Relaxed structures: Sr2Zr7O16

One point defect at a time was put into Sr2Zr7O16: O vacancy (site 1 of 4); H interstitial. The perfect cell has 25 atoms. Its lattice was held, and the atoms relaxed.

Sr2Zr7O16 (R-3), relaxed in PBEsol (VASP):
{"group": "R-3", "cell": {"a": 6.389, "c": 26.719}, "sites": [["O", "6c", 0, 0, 0.2371], ["O", "6c", 0, 0, 0.428], ["O", "18f", 0.0055, 0.2807, 0.9578], ["O", "18f", 0.0128, 0.2904, 0.1366], ["Sr", "6c", 0, 0, 0.3335], ["Zr", "3a", 0, 0, 0], ["Zr", "18f", 0.0015, 0.3726, 0.8849]]}

A neutral O vacancy (site 1 of 4) in Sr2Zr7O16 (R-3), 25-atom cell, relaxed in PBEsol (VASP):
24
Lattice="3.1946 5.5333 0 -3.1946 5.5333 0 0 -3.6889 8.9064" pbc="T T T"
Sr 0.039 3.677 0.001
Zr 3.163 5.552 0.013
Sr 0.047 7.428 0.033
O 0.935 1.498 1.106
O -2.311 4.028 1.11
O 1.396 5.553 1.114
O -0.006 3.665 2.524
O -0.001 7.385 2.563
Zr 1.199 2.042 3.081
Zr -2.019 3.485 3.064
Zr 0.804 5.528 3.079
O -0.869 1.562 3.624
O 2.224 3.993 3.642
O -1.389 5.468 3.642
O -2.219 3.4 5.249
O 0.828 5.708 5.248
O 1.405 1.918 5.251
Zr -0.813 1.874 5.774
Zr 2.007 3.91 5.844
Zr -1.194 5.317 5.851
O -0.015 0.037 6.338
O -0.025 3.636 6.452
O 2.332 3.422 7.797
O -0.909 5.854 7.79

A neutral H interstitial in Sr2Zr7O16 (R-3), 25-atom cell, spin-polarized, relaxed in PBEsol (VASP):
26
Lattice="3.1946 5.5333 0 -3.1946 5.5333 0 0 -3.6889 8.9064" pbc="T T T"
Sr 0.045 7.421 0.033
Zr 3.102 5.499 0.116
O 0.972 1.498 1.086
O -2.282 3.986 1.078
O 1.366 5.589 1.081
O 0.052 3.693 2.32
O 0.065 7.395 2.576
Zr 1.256 2.121 3.031
Zr -1.903 3.479 3.072
Zr 0.793 5.5 3.099
O -0.779 1.565 3.551
O 2.301 4.036 3.588
O -1.345 5.473 3.607
O 1.502 1.908 5.206
O 0.907 5.8 5.233
O -2.162 3.382 5.254
Zr -0.637 1.875 5.617
Zr 2.039 3.926 5.758
Zr -1.098 5.289 5.804
O 0.052 0.042 6.288
O 0.088 3.671 6.512
H -2.088 2.711 7.312
O -1.535 1.931 7.619
O 2.502 3.361 7.707
O -0.897 5.846 7.781
Sr 0.021 -0.019 8.819
